Relaxed structures: Cd2Sn2SSe3

One point defect at a time was put into Cd2Sn2SSe3: Cd vacancy (next to 3 S and 3 Se); Sn vacancy (next to 6 Se); Cd interstitial. The perfect cell has 32 atoms. Its lattice was held, and the atoms relaxed.

Cd2Sn2SSe3 (R3m), relaxed in LDA (GPAW):
{"group": "R3m", "cell": {"a": 4.043, "c": 38.808}, "sites": [["Cd", "3a", 0, 0, 0.2494], ["Cd", "3a", 0, 0, 0.7529], ["S", "3a", 0, 0, 0.1218], ["Se", "3a", 0, 0, 0.3796], ["Se", "3a", 0, 0, 0.6216], ["Se", "3a", 0, 0, 0.8763], ["Sn", "3a", 0, 0, 0.001], ["Sn", "3a", 0, 0, 0.4975]]}

A neutral Cd vacancy (next to 3 S and 3 Se) in Cd2Sn2SSe3 (R3m), 32-atom cell, relaxed in LDA (GPAW):
{"group": "R3m", "cell": {"a": 8.087, "c": 38.808}, "sites": [["Cd", "3a", 0, 0, 0.25], ["Cd", "9b", 0.1667, 0.3334, 0.5823], ["Cd", "9b", 0.1675, 0.335, 0.0861], ["S", "3a", 0, 0, 0.1214], ["S", "9b", 0.0255, 0.5127, 0.1241], ["Se", "3a", 0, 0, 0.3782], ["Se", "3a", 0, 0, 0.6215], ["Se", "3a", 0, 0, 0.8755], ["Se", "9b", 0.0023, 0.5012, 0.6219], ["Se", "9b", 0.0041, 0.502, 0.8767], ["Se", "9b", 0.1722, 0.3444, 0.7113], ["Sn", "3a", 0, 0, 0.0032], ["Sn", "3a", 0, 0, 0.4971], ["Sn", "9b", 0.003, 0.5015, 0.4963], ["Sn", "9b", 0.1686, 0.3372, 0.3348]]}

A neutral Sn vacancy (next to 6 Se) in Cd2Sn2SSe3 (R3m), 32-atom cell, relaxed in LDA (GPAW):
{"group": "R3m", "cell": {"a": 8.087, "c": 38.808}, "sites": [["Cd", "3a", 0, 0, 0.2538], ["Cd", "3a", 0, 0, 0.7482], ["Cd", "9b", 0.005, 0.5025, 0.7512], ["Cd", "9b", 0.1694, 0.3388, 0.5842], ["S", "3a", 0, 0, 0.1218], ["S", "9b", 0.0022, 0.5011, 0.1219], ["Se", "3a", 0, 0, 0.3782], ["Se", "3a", 0, 0, 0.6228], ["Se", "3a", 0, 0, 0.876], ["Se", "9b", 0.0005, 0.5002, 0.8763], ["Se", "9b", 0.0012, 0.5006, 0.3786], ["Se", "9b", 0.167, 0.334, 0.956], ["Sn", "3a", 0, 0, 0.4978], ["Sn", "9b", 0.0001, 0.5, 0.4975], ["Sn", "9b", 0.1669, 0.3339, 0.3344]]}

A neutral Cd interstitial in Cd2Sn2SSe3 (R3m), 32-atom cell, relaxed in LDA (GPAW):
{"group": "R3m", "cell": {"a": 8.087, "c": 38.808}, "sites": [["Cd", "3a", 0, 0, 0.2471], ["Cd", "3a", 0, 0, 0.7072], ["Cd", "3a", 0, 0, 0.7766], ["Cd", "9b", 0.1668, 0.3336, 0.5803], ["Cd", "9b", 0.1692, 0.3384, 0.0861], ["S", "3a", 0, 0, 0.1253], ["S", "9b", 0.025, 0.5125, 0.1214], ["Se", "3a", 0, 0, 0.3743], ["Se", "3a", 0, 0, 0.6158], ["Se", "3a", 0, 0, 0.8777], ["Se", "9b", 0.0071, 0.5036, 0.8745], ["Se", "9b", 0.1708, 0.3416, 0.9534], ["Se", "9b", 0.1854, 0.3709, 0.7132], ["Sn", "3a", 0, 0, 0.4987], ["Sn", "3a", 0, 0, 0.997], ["Sn", "9b", 0.0146, 0.5073, 0.9963], ["Sn", "9b", 0.1726, 0.3452, 0.8313]]}
